Relaxed structures: ScAl3O6

One point defect at a time was put into ScAl3O6: O vacancy (next to 1 Al and 2 Sc); O vacancy (next to 2 Al and 1 Sc). The perfect cell has 30 atoms. Its lattice was held, and the atoms relaxed.

A neutral O vacancy (next to 1 Al and 2 Sc) in ScAl3O6 (Cm), 30-atom cell, relaxed in r2SCAN (VASP):
29
Lattice="6.3707 -2.8059 -0.0103 -4.0511 -5.6611 0.0103 0.8815 3.2757 -6.1006" pbc="T T T"
O 4.232 -1.859 -5.165
O 3.5 0.949 -5.172
O -1.29 -1.877 -5.135
Al 0.83 -2.799 -5.006
Al 0.046 0.016 -4.986
Al 5.654 0.026 -5.023
O 2.212 -3.949 -4.781
O 1.455 -1.107 -4.804
O 0.674 1.698 -4.777
Al -1.719 -3.513 -4.076
Al 3.861 -3.491 -4.091
Al 3.101 -0.661 -4.081
O 0.046 -3.004 -3.279
O -0.781 -0.206 -3.275
O 4.874 -0.21 -3.298
O -1.504 -4.963 -2.905
O 4.016 -4.974 -2.913
O 3.233 -2.143 -2.905
Al 0.279 -4.484 -2.116
Al -0.697 -1.702 -2.081
Al 4.904 -1.696 -2.09
O 2.386 -6.956 -1.306
O 0.827 -1.267 -1.308
Sc -2.324 -5.189 -1.062
Sc 3.106 -5.187 -1.082
Sc 2.34 -2.433 -1.081
O -0.272 -6.173 -0.805
O -1.085 -3.285 -0.791
O 4.494 -3.323 -0.831

A neutral O vacancy (next to 1 Al and 2 Sc) in ScAl3O6 (Cm), 30-atom cell, relaxed in PBEsol (VASP):
29
Lattice="6.3659 -2.8084 -0.0082 -4.0457 -5.6608 0.0082 0.8774 3.2753 -6.1078" pbc="T T T"
O 4.256 -1.857 -5.173
O 3.522 0.952 -5.18
O -1.266 -1.867 -5.147
Al 0.816 -2.801 -5.019
Al 0.026 0.013 -4.999
Al 5.632 0.021 -5.032
O 2.211 -3.949 -4.797
O 1.457 -1.102 -4.829
O 0.673 1.699 -4.793
Al -1.721 -3.515 -4.079
Al 3.851 -3.495 -4.089
Al 3.094 -0.662 -4.082
O 0.046 -3 -3.281
O -0.779 -0.206 -3.27
O 4.87 -0.215 -3.294
O -1.513 -4.966 -2.909
O 3.999 -4.98 -2.915
O 3.214 -2.148 -2.906
Al 0.292 -4.48 -2.107
Al -0.697 -1.703 -2.078
Al 4.897 -1.698 -2.083
O 2.393 -6.957 -1.292
O 0.835 -1.269 -1.294
Sc -2.318 -5.191 -1.068
Sc 3.116 -5.198 -1.079
Sc 2.342 -2.429 -1.075
O -0.282 -6.183 -0.816
O -1.097 -3.284 -0.806
O 4.482 -3.327 -0.841

A neutral O vacancy (next to 2 Al and 1 Sc) in ScAl3O6 (Cm), 30-atom cell, relaxed in r2SCAN (VASP):
29
Lattice="6.3707 -2.8059 -0.0103 -4.0511 -5.6611 0.0103 0.8815 3.2757 -6.1006" pbc="T T T"
O 3.524 1.092 -5.169
O -1.324 -1.918 -5.121
Al 0.779 -2.851 -4.997
Al 0.063 0.012 -4.988
Al 5.655 0.012 -5.022
O 2.202 -3.962 -4.778
O 1.421 -1.147 -4.781
O 0.682 1.696 -4.772
Al 3.849 -3.551 -4.073
Al -1.733 -3.503 -4.06
Al 3.083 -0.662 -4.124
O -0.765 -0.199 -3.295
O 4.844 -0.196 -3.317
O 0.023 -3.029 -3.235
O 3.28 -2.14 -2.976
O -1.559 -4.99 -2.924
O 4.023 -4.973 -2.874
Al 4.95 -1.665 -2.156
Al 0.128 -4.543 -2.119
Al -0.674 -1.7 -2.106
O 2.386 -6.905 -1.304
O 1.625 -4.118 -1.293
O 0.833 -1.278 -1.315
Sc 2.438 -2.358 -1.09
Sc -2.392 -5.195 -1.048
O -0.296 -6.136 -0.855
Sc 3.224 -5.178 -0.938
O -1.1 -3.325 -0.785
O 4.526 -3.308 -0.84

A neutral O vacancy (next to 2 Al and 1 Sc) in ScAl3O6 (Cm), 30-atom cell, relaxed in PBEsol (VASP):
29
Lattice="6.3659 -2.8084 -0.0082 -4.0457 -5.6608 0.0082 0.8774 3.2753 -6.1078" pbc="T T T"
O 3.535 1.078 -5.176
O -1.284 -1.922 -5.134
Al 0.765 -2.845 -5.008
Al 0.047 0.01 -5.002
Al 5.638 0.015 -5.03
O 2.202 -3.957 -4.796
O 1.421 -1.143 -4.795
O 0.681 1.699 -4.79
Al -1.733 -3.506 -4.064
Al 3.846 -3.542 -4.083
Al 3.075 -0.662 -4.125
O -0.763 -0.197 -3.291
O 4.841 -0.198 -3.314
O 0.028 -3.031 -3.234
O 3.262 -2.143 -2.97
O -1.57 -4.993 -2.924
O 4.009 -4.976 -2.882
Al 0.124 -4.542 -2.111
Al -0.674 -1.7 -2.105
Al 4.939 -1.667 -2.143
O 2.395 -6.905 -1.294
O 1.634 -4.123 -1.279
O 0.84 -1.277 -1.304
Sc 2.433 -2.363 -1.087
Sc -2.388 -5.198 -1.049
Sc 3.226 -5.182 -0.951
O -0.297 -6.143 -0.864
O -1.099 -3.328 -0.804
O 4.516 -3.314 -0.848
